Relaxed structures: SrBiO3

Biaxial strain was applied to SrBiO3 in the (001) plane. Positive strain is tensile. The atoms and the rest of the lattice relaxed, so that the only stress is the imposed one.

SrBiO3 (P21/c), +1.5% biaxial strain in the (001) plane, relaxed in r2SCAN (VASP):
{"group": "P2_1/c", "cell": {"a": 6.047, "b": 6.232, "c": 10.347, "beta": 125.56}, "sites": [["Bi", "2a", 0, 0, 0], ["Bi", "2d", 0.5, 0, 0.5], ["O", "4e", 0.1646, 0.6951, 0.9487], ["O", "4e", 0.2495, 0.2185, 0.9406], ["O", "4e", 0.3689, 0.5445, 0.7617], ["Sr", "4e", 0.2347, 0.5499, 0.2486]]}

SrBiO3 (P21/c), +1.5% biaxial strain in the (001) plane, relaxed in PBEsol (VASP):
{"group": "P2_1/c", "cell": {"a": 6.022, "b": 6.216, "c": 10.305, "beta": 125.54}, "sites": [["Bi", "2a", 0, 0, 0], ["Bi", "2d", 0.5, 0, 0.5], ["O", "4e", 0.1614, 0.6961, 0.9466], ["O", "4e", 0.2462, 0.2176, 0.9385], ["O", "4e", 0.3717, 0.547, 0.7609], ["Sr", "4e", 0.2332, 0.5508, 0.2484]]}

SrBiO3 (P21/c), +3% biaxial strain in the (001) plane, relaxed in r2SCAN (VASP):
{"group": "P2_1/c", "cell": {"a": 6.136, "b": 6.324, "c": 10.31, "beta": 126.05}, "sites": [["Bi", "2a", 0, 0, 0], ["Bi", "2d", 0.5, 0, 0.5], ["O", "4e", 0.168, 0.6956, 0.9499], ["O", "4e", 0.2477, 0.2209, 0.9403], ["O", "4e", 0.3705, 0.5467, 0.7612], ["Sr", "4e", 0.2345, 0.5499, 0.2479]]}

SrBiO3 (P21/c), +3% biaxial strain in the (001) plane, relaxed in PBEsol (VASP):
{"group": "P2_1/c", "cell": {"a": 6.111, "b": 6.308, "c": 10.264, "beta": 126.01}, "sites": [["Bi", "2a", 0, 0, 0], ["Bi", "2d", 0.5, 0, 0.5], ["O", "4e", 0.1651, 0.6967, 0.9481], ["O", "4e", 0.2441, 0.2201, 0.9381], ["O", "4e", 0.3734, 0.5494, 0.7604], ["Sr", "4e", 0.2327, 0.5506, 0.2476]]}

SrBiO3 (P21/c), +4.5% biaxial strain in the (001) plane, relaxed in r2SCAN (VASP):
{"group": "P2_1/c", "cell": {"a": 6.226, "b": 6.416, "c": 10.283, "beta": 126.52}, "sites": [["Bi", "2a", 0, 0, 0], ["Bi", "2d", 0.5, 0, 0.5], ["O", "4e", 0.1709, 0.6953, 0.9511], ["O", "4e", 0.247, 0.2225, 0.9402], ["O", "4e", 0.3713, 0.5485, 0.7607], ["Sr", "4e", 0.2345, 0.5502, 0.2473]]}

SrBiO3 (P21/c), +4.5% biaxial strain in the (001) plane, relaxed in PBEsol (VASP):
{"group": "P2_1/c", "cell": {"a": 6.2, "b": 6.4, "c": 10.23, "beta": 126.46}, "sites": [["Bi", "2a", 0, 0, 0], ["Bi", "2d", 0.5, 0, 0.5], ["O", "4e", 0.1681, 0.6964, 0.9497], ["O", "4e", 0.2429, 0.2219, 0.9378], ["O", "4e", 0.3744, 0.5514, 0.7599], ["Sr", "4e", 0.2323, 0.5508, 0.2467]]}

SrBiO3 (P21/c), +4.5% biaxial strain in the (001) plane, other dimensions held, relaxed in r2SCAN (VASP):
{"group": "P2_1/c", "cell": {"a": 6.226, "b": 6.416, "c": 10.535, "beta": 126.14}, "sites": [["Bi", "2a", 0, 0, 0], ["Bi", "2d", 0.5, 0, 0.5], ["O", "4e", 0.1578, 0.5447, 0.7619], ["O", "4e", 0.2702, 0.1971, 0.5498], ["O", "4e", 0.3641, 0.7229, 0.559], ["Sr", "4e", 0.2624, 0.5494, 0.2482]]}

SrBiO3 (P21/c), +4.5% biaxial strain in the (001) plane, other dimensions held, relaxed in PBEsol (VASP):
{"group": "P2_1/c", "cell": {"a": 6.2, "b": 6.4, "c": 10.495, "beta": 126.13}, "sites": [["Bi", "2a", 0, 0, 0], ["Bi", "2d", 0.5, 0, 0.5], ["O", "4e", 0.1535, 0.547, 0.7612], ["O", "4e", 0.2713, 0.1985, 0.5519], ["O", "4e", 0.3647, 0.7222, 0.5613], ["Sr", "4e", 0.264, 0.5503, 0.248]]}
